Relaxed structures: Ti6CrSb2

In Ti6CrSb2, every Cr atom was replaced by Mn or Mo. Each began in the structure of Ti6CrSb2, and the atoms and the lattice relaxed within its symmetry.

Ti6MoSb2 (P-62m), relaxed in PBEsol (VASP):
{"group": "P-62m", "cell": {"a": 7.332, "c": 3.418}, "sites": [["Mo", "1a", 0, 0, 0], ["Sb", "2d", "1/3", "2/3", 0.5], ["Ti", "3f", 0, 0.6049, 0], ["Ti", "3g", 0, 0.2504, 0.5]]}
